Relaxed structures: Ni2B

One point defect at a time was put into Ni2B: B vacancy; Ni vacancy; N interstitial. The perfect cell has 24 atoms. Its lattice was held, and the atoms relaxed.

A neutral B vacancy in Ni2B (I4/mcm), 24-atom cell, relaxed in PBE:
{"group": "I422", "cell": {"a": 7.034, "c": 8.534}, "sites": [["B", "2b", 0, 0, 0.5], ["B", "4c", 0, 0.5, 0], ["B", "4d", 0, 0.5, 0.25], ["B", "4e", 0, 0, 0.2508], ["Ni", "16k", 0.0758, 0.2501, 0.1273], ["Ni", "16k", 0.0845, 0.2502, 0.6232]]}

A neutral N interstitial in Ni2B (I4/mcm), 24-atom cell, relaxed in PBE:
{"group": "I4/m", "cell": {"a": 7.034, "c": 8.534}, "sites": [["B", "4e", 0, 0, 0.1192], ["B", "4e", 0, 0, 0.3331], ["B", "8g", 0, 0.5, 0.1295], ["N", "2b", 0, 0, 0.5], ["Ni", "8h", 0.0778, 0.7304, 0.5], ["Ni", "8h", 0.0842, 0.7502, 0], ["Ni", "16i", 0.0829, 0.2548, 0.2446]]}
